Ge8Cd2SeS5Te4 (Cm)

This crystal was derived from Pb4SnSe3Te2 (R-3m; itself made from Pb4SnSe5 by substitution) by replacing Sn by Cd, then replacing 83.3% of the Se by S in an ordered pattern, then replacing Pb by Ge.

The DFT code relaxed the cell in PBEsol, with the DFT code's soft PAW datasets, plane waves to 420 eV, Gaussian smearing of 0.1 eV. That geometry also served for the hybrid HSE06.

Computing times, on virtual CPUs of a shared AMD EPYC server
Method | k-points | One run
PBEsol | 5×3×5 | 2.3 min on 2 CPUs
r2SCAN | 5×3×5 | 99 s on 2 CPUs
HISS | 3×2×3 | 88 s on 4 CPUs
HSE06 | 3×2×3 | 81 s on 4 CPUs
One run is the wall time to compute the 20-atom cell from scratch, at fixed geometry with those k-points, plus any analysis of its bands, orbitals and charges, which differs between methods.

A machine-learned potential finds that this structure, once disturbed, distorts and gains at least 9 meV per atom. Spin-orbit coupling is left out of the properties listed below, though the crystal holds Te. The formation energy's elemental references include the S8 molecule.

Band gap (eV): PBEsol gives 0.64, HSE06 gives 1.04
Formation energy (eV/atom): PBEsol gives −0.230
Volume per atom (Å³): PBEsol gives 22.47
Harmonic-mean electron mass (m_e): PBEsol gives 0.182

In PBEsol the gap is indirect; the valence edge is mainly Ge s, Ge p and Te p; the conduction edge is mainly Ge p and Cd s. The machine-learned potential MACE-MPA-0 disagrees on the volume per atom, giving 24.73 Å³. r2SCAN in a DFT program disagrees on the volume per atom, giving 24.31 Å³.

The crystal is monoclinic (Cm). Its primitive cell in extended XYZ format, in Å:
20
Lattice="1.9891 -3.4453 0 6.1374 3.5434 -0.0042 -0.043 -2.3217 15.9436" pbc="T T T"
S 6.369 1.38 1.518
S 4.243 -2.144 1.507
S 2.142 -1.06 7.944
S 6.199 -1.015 7.944
S 2.061 -3.404 14.422
Se 4.142 0.095 14.46
Cd 2.027 -3.423 0.049
Cd 3.984 0.003 0.023
Te 2.055 -3.407 4.759
Te 4.142 0.095 4.741
Te 6.139 1.248 11.152
Te 4.047 -2.257 11.18
Ge 1.849 -1.229 12.996
Ge 5.954 -1.156 12.905
Ge 1.812 -3.548 9.392
Ge 3.876 -0.059 9.423
Ge 5.981 1.156 6.534
Ge 3.917 -2.332 6.529
Ge 5.972 -1.146 2.972
Ge 1.894 -1.204 3.002